Relaxed structures: MgGa3

Films of MgGa3 with (111) faces were cut to different thicknesses. Each has the bulk's composition, and bare surfaces. The in-plane lattice was held at the bulk's, and all atoms relaxed.

MgGa3 (Pm-3m), relaxed in r2SCAN:
{"group": "Pm-3m", "cell": {"a": 4.136}, "sites": [["Ga", "3c", 0, 0.5, 0.5], ["Mg", "1a", 0, 0, 0]]}

MgGa3 (Pm-3m), relaxed in r2SCAN+SOC:
{"group": "Pm-3m", "cell": {"a": 4.136}, "sites": [["Ga", "3c", 0, 0.5, 0.5], ["Mg", "1a", 0, 0, 0]]}

The (111) surface of MgGa3 (Pm-3m), 4.8 Å film, relaxed in r2SCAN:
8
Lattice="5.8492 0 0 -2.9246 5.0656 0 0 0 15.3871" pbc="T T F"
Ga 0 1.664 6.448
Mg 2.925 1.689 6.429
Ga -1.484 4.234 6.448
Ga 1.484 4.234 6.448
Ga 1.441 0.832 8.939
Ga 4.408 0.832 8.939
Ga 2.925 3.402 8.939
Mg 0 3.377 8.958

The (111) surface of MgGa3 (Pm-3m), 4.8 Å film, relaxed in PBEsol:
8
Lattice="5.8471 0 0 -2.9235 5.0637 0 0 0 15.3871" pbc="T T F"
Mg 2.924 1.688 6.407
Ga 0 1.665 6.455
Ga -1.482 4.231 6.455
Ga 1.482 4.231 6.455
Ga 1.442 0.832 8.932
Ga 4.405 0.832 8.932
Ga 2.924 3.399 8.932
Mg 0 3.376 8.98

The (111) surface of MgGa3 (Pm-3m), 4.8 Å film, relaxed in r2SCAN+SOC:
8
Lattice="5.8497 0 0 -2.9249 5.066 0 0 0 15.3871" pbc="T T F"
Ga 0 1.663 6.447
Mg 2.925 1.689 6.428
Ga -1.485 4.235 6.447
Ga 1.485 4.235 6.447
Ga 1.44 0.831 8.94
Ga 4.41 0.831 8.94
Ga 2.925 3.403 8.94
Mg 0 3.377 8.959

The (111) surface of MgGa3 (Pm-3m), 7.2 Å film, relaxed in r2SCAN:
12
Lattice="5.8492 0 0 -2.9246 5.0656 0 0 0 17.7741" pbc="T T F"
Ga 0 1.692 6.417
Mg 2.925 1.689 6.43
Ga -1.459 4.22 6.417
Ga 1.459 4.22 6.417
Ga 1.462 0.844 8.887
Ga 4.387 0.844 8.887
Mg 0 3.377 8.887
Ga 2.925 3.377 8.887
Mg 0 0 11.344
Ga -1.459 2.534 11.357
Ga 1.459 2.534 11.357
Ga 0 5.062 11.357

The (111) surface of MgGa3 (Pm-3m), 7.2 Å film, relaxed in PBEsol:
12
Lattice="5.8471 0 0 -2.9235 5.0637 0 0 0 17.7741" pbc="T T F"
Ga 0 1.686 6.431
Mg 2.924 1.688 6.408
Ga -1.464 4.221 6.431
Ga 1.464 4.221 6.431
Ga 1.462 0.844 8.887
Ga 4.385 0.844 8.887
Mg 0 3.376 8.887
Ga 2.924 3.376 8.887
Ga 2.924 0.002 11.343
Ga 1.464 2.531 11.343
Ga 4.384 2.531 11.343
Mg 0 0 11.367

The (111) surface of MgGa3 (Pm-3m), 7.2 Å film, relaxed in r2SCAN+SOC:
12
Lattice="5.8497 0 0 -2.9249 5.066 0 0 0 17.7741" pbc="T T F"
Ga 0 1.69 6.424
Mg 2.925 1.689 6.431
Ga -1.461 4.221 6.424
Ga 1.461 4.221 6.424
Ga 1.462 0.844 8.887
Ga 4.387 0.844 8.887
Mg 0 3.377 8.887
Ga 2.925 3.377 8.887
Mg 0 0 11.343
Ga -1.461 2.534 11.35
Ga 1.461 2.534 11.35
Ga 0 5.064 11.35

The (111) surface of MgGa3 (Pm-3m), 9.5 Å film, relaxed in r2SCAN:
16
Lattice="5.8492 0 0 -2.9246 5.0656 0 0 0 20.1612" pbc="T T F"
Ga 0 1.656 6.549
Mg 2.925 1.689 6.53
Ga -1.491 4.238 6.549
Ga 1.491 4.238 6.549
Ga 1.441 0.832 8.923
Ga 4.408 0.832 8.923
Mg 0 3.377 8.904
Ga 2.925 3.402 8.923
Ga -1.441 2.545 11.239
Ga 1.441 2.545 11.239
Ga 0 5.041 11.239
Mg 0 0 11.258
Ga 0 1.721 13.612
Mg 2.925 1.689 13.632
Ga -1.434 4.205 13.612
Ga 1.434 4.205 13.612

The (111) surface of MgGa3 (Pm-3m), 9.5 Å film, relaxed in PBEsol:
16
Lattice="5.8471 0 0 -2.9235 5.0637 0 0 0 20.1612" pbc="T T F"
Ga 0 1.66 6.545
Mg 2.924 1.688 6.474
Ga -1.486 4.233 6.545
Ga 1.486 4.233 6.545
Ga 1.453 0.839 8.902
Ga 4.394 0.839 8.902
Mg 0 3.376 8.92
Ga 2.924 3.385 8.902
Mg 0 0 11.241
Ga -1.453 2.537 11.259
Ga 1.453 2.537 11.259
Ga 0 5.054 11.259
Ga 0 1.715 13.617
Ga -1.438 4.206 13.617
Ga 1.438 4.206 13.617
Mg 2.924 1.688 13.687

The (111) surface of MgGa3 (Pm-3m), 9.5 Å film, relaxed in r2SCAN+SOC:
16
Lattice="5.8497 0 0 -2.9249 5.066 0 0 0 20.1612" pbc="T T F"
Ga 0 1.655 6.546
Mg 2.925 1.689 6.531
Ga -1.491 4.238 6.546
Ga 1.491 4.238 6.546
Ga 1.441 0.832 8.923
Ga 4.409 0.832 8.923
Mg 0 3.377 8.901
Ga 2.925 3.402 8.923
Ga -1.441 2.545 11.238
Ga 1.441 2.545 11.238
Ga 0 5.041 11.238
Mg 0 0 11.261
Ga 0 1.722 13.615
Mg 2.925 1.689 13.63
Ga -1.434 4.205 13.615
Ga 1.434 4.205 13.615

The (111) surface of MgGa3 (Pm-3m), 11.9 Å film, relaxed in r2SCAN:
20
Lattice="5.8492 0 0 -2.9246 5.0656 0 0 0 22.5483" pbc="T T F"
Mg 2.925 1.689 6.492
Ga 0 1.683 6.558
Ga -1.467 4.224 6.558
Ga 1.467 4.224 6.558
Ga 1.455 0.84 8.947
Ga 4.394 0.84 8.947
Ga 2.925 3.386 8.947
Mg 0 3.377 8.96
Mg 0 0 11.274
Ga 2.925 0 11.274
Ga -1.462 2.533 11.274
Ga 1.462 2.533 11.274
Ga 0 1.68 13.602
Mg 2.925 1.689 13.588
Ga -1.47 4.226 13.602
Ga 1.47 4.226 13.602
Ga 1.458 0.842 15.99
Ga 4.392 0.842 15.99
Ga 2.925 3.383 15.99
Mg 0 3.377 16.056

The (111) surface of MgGa3 (Pm-3m), 11.9 Å film, relaxed in PBEsol:
20
Lattice="5.8471 0 0 -2.9235 5.0637 0 0 0 22.5483" pbc="T T F"
Mg 2.924 1.688 6.468
Ga 0 1.677 6.568
Ga -1.472 4.225 6.568
Ga 1.472 4.225 6.568
Ga 1.458 0.842 8.946
Ga 4.389 0.842 8.946
Ga 2.924 3.38 8.946
Mg 0 3.376 8.96
Mg 0 0 11.274
Ga 2.924 0 11.274
Ga -1.462 2.532 11.274
Ga 1.462 2.532 11.274
Ga 0 1.684 13.602
Mg 2.924 1.688 13.589
Ga -1.465 4.222 13.602
Ga 1.465 4.222 13.602
Ga 1.452 0.838 15.98
Ga 4.395 0.838 15.98
Ga 2.924 3.387 15.98
Mg 0 3.376 16.08

The (111) surface of MgGa3 (Pm-3m), 11.9 Å film, relaxed in r2SCAN+SOC:
20
Lattice="5.8497 0 0 -2.9249 5.066 0 0 0 22.5483" pbc="T T F"
Mg 2.925 1.689 6.492
Ga 0 1.682 6.559
Ga -1.468 4.225 6.559
Ga 1.468 4.225 6.559
Ga 1.455 0.84 8.946
Ga 4.394 0.84 8.946
Ga 2.925 3.385 8.946
Mg 0 3.377 8.959
Mg 0 0 11.274
Ga 2.925 0 11.274
Ga -1.462 2.533 11.274
Ga 1.462 2.533 11.274
Ga 0 1.681 13.602
Mg 2.925 1.689 13.589
Ga -1.469 4.226 13.602
Ga 1.469 4.226 13.602
Ga 1.457 0.841 15.99
Ga 4.393 0.841 15.99
Ga 2.925 3.384 15.99
Mg 0 3.377 16.056
